Relaxed structures: AgCl

Films of AgCl with (001) faces were cut to different thicknesses. Each has the bulk's composition, and bare surfaces. The in-plane lattice was held at the bulk's, and all atoms relaxed.

The (001) surface of AgCl (Fm-3m), 5.4 Å film, relaxed in PBEsol (VASP):
4
Lattice="3.8499 0 0 0 3.8499 0 0 0 15.7212" pbc="T T F"
Cl 0 0 6.358
Ag 1.925 1.925 6.703
Ag 0 0 9.018
Cl 1.925 1.925 9.363

The (001) surface of AgCl (Fm-3m), 10.9 Å film, relaxed in PBEsol (VASP):
8
Lattice="3.8499 0 0 0 3.8499 0 0 0 21.1635" pbc="T T F"
Cl 0 0 6.407
Ag 1.925 1.925 6.619
Ag 0 0 9.125
Cl 1.925 1.925 9.285
Cl 0 0 11.878
Ag 1.925 1.925 12.039
Ag 0 0 14.544
Cl 1.925 1.925 14.756

The (001) surface of AgCl (Fm-3m), 16.3 Å film, relaxed in PBEsol (VASP):
12
Lattice="3.8499 0 0 0 3.8499 0 0 0 26.6059" pbc="T T F"
Cl 0 0 6.411
Ag 1.925 1.925 6.599
Ag 0 0 9.146
Cl 1.925 1.925 9.265
Cl 0 0 11.912
Ag 1.925 1.925 11.986
Ag 0 0 14.62
Cl 1.925 1.925 14.694
Cl 0 0 17.341
Ag 1.925 1.925 17.46
Ag 0 0 20.007
Cl 1.925 1.925 20.195

The (001) surface of AgCl (Fm-3m), 21.8 Å film, relaxed in PBEsol (VASP):
16
Lattice="3.8499 0 0 0 3.8499 0 0 0 32.0483" pbc="T T F"
Cl 0 0 6.406
Ag 1.925 1.925 6.587
Ag 0 0 9.146
Cl 1.925 1.925 9.255
Cl 0 0 11.916
Ag 1.925 1.925 11.968
Ag 0 0 14.641
Cl 1.925 1.925 14.677
Cl 0 0 17.372
Ag 1.925 1.925 17.407
Ag 0 0 20.08
Cl 1.925 1.925 20.133
Cl 0 0 22.793
Ag 1.925 1.925 22.902
Ag 0 0 25.461
Cl 1.925 1.925 25.643
